Relaxed structures: PbSbO2Cl

Films of PbSbO2Cl with (100) faces were cut to different thicknesses. Each has the bulk's composition, and bare surfaces. The in-plane lattice was held at the bulk's, and all atoms relaxed.

The (100) surface of PbSbO2Cl (Cmcm), 5.7 Å film, relaxed in PBE:
20
Lattice="5.516 0 0 0 12.5625 0 0 0 18.4302" pbc="T T F"
O 0 6.281 5.775
O 2.758 6.281 5.775
Sb 4.137 5.325 6.824
Sb 1.379 7.237 6.824
Cl 1.379 2.856 7.949
Cl 4.137 9.706 7.949
O 0 6.281 8.4
O 2.758 6.281 8.4
Pb 4.137 1.37 8.728
Pb 1.379 11.192 8.728
Pb 1.379 4.911 9.702
Pb 4.137 7.652 9.702
O 0 0 10.03
O 2.758 0 10.03
Cl 4.137 3.425 10.481
Cl 1.379 9.137 10.481
Sb 1.379 0.956 11.606
Sb 4.137 11.606 11.606
O 0 0 12.655
O 2.758 0 12.655

The (100) surface of PbSbO2Cl (Cmcm), 8.5 Å film, relaxed in PBE:
30
Lattice="5.516 0 0 0 12.5625 0 0 0 21.2753" pbc="T T F"
O 0 6.281 6.543
O 2.758 6.281 6.543
Sb 4.137 5.376 7.647
Sb 1.379 7.186 7.647
Cl 1.379 2.533 7.687
Cl 4.137 10.029 7.687
Pb 4.137 1.662 8.06
Pb 1.379 10.9 8.06
O 0 6.281 9.139
O 2.758 6.281 9.139
O 0 0 9.349
O 2.758 0 9.349
Sb 1.379 1.015 10.638
Cl 4.137 2.91 10.638
Pb 1.379 4.987 10.638
Pb 4.137 7.576 10.638
Cl 1.379 9.652 10.638
Sb 4.137 11.548 10.638
O 0 0 11.927
O 2.758 0 11.927
O 0 6.281 12.136
O 2.758 6.281 12.136
Pb 4.137 1.662 13.216
Pb 1.379 10.9 13.216
Cl 1.379 2.533 13.588
Sb 4.137 5.376 13.628
Sb 1.379 7.186 13.628
Cl 4.137 10.029 13.588
O 0 6.281 14.733
O 2.758 6.281 14.733

The (100) surface of PbSbO2Cl (Cmcm), 11.4 Å film, relaxed in PBE:
40
Lattice="5.516 0 0 0 12.5625 0 0 0 24.1205" pbc="T T F"
O 0 6.281 6.079
O 2.758 6.281 6.079
Sb 4.137 5.345 7.15
Sb 1.379 7.217 7.15
Cl 1.379 2.474 7.836
Cl 4.137 10.089 7.836
Pb 4.137 1.481 8.281
Pb 1.379 11.081 8.281
O 0 6.281 8.69
O 2.758 6.281 8.69
O 0 0 9.723
O 2.758 0 9.723
Pb 1.379 4.926 10.051
Pb 4.137 7.637 10.051
Cl 4.137 3.108 10.425
Cl 1.379 9.454 10.425
Sb 1.379 0.986 11.052
Sb 4.137 11.576 11.052
O 0 6.281 11.815
O 2.758 6.281 11.815
O 0 0 12.305
O 2.758 0 12.305
Sb 4.137 5.295 13.068
Sb 1.379 7.267 13.068
Cl 1.379 3.173 13.696
Cl 4.137 9.389 13.696
Pb 4.137 1.355 14.069
Pb 1.379 11.207 14.069
O 0 6.281 14.398
O 2.758 6.281 14.398
O 0 0 15.43
O 2.758 0 15.43
Pb 1.379 4.8 15.84
Pb 4.137 7.763 15.84
Cl 4.137 3.808 16.284
Cl 1.379 8.755 16.284
Sb 1.379 0.936 16.97
Sb 4.137 11.626 16.97
O 0 0 18.042
O 2.758 0 18.042
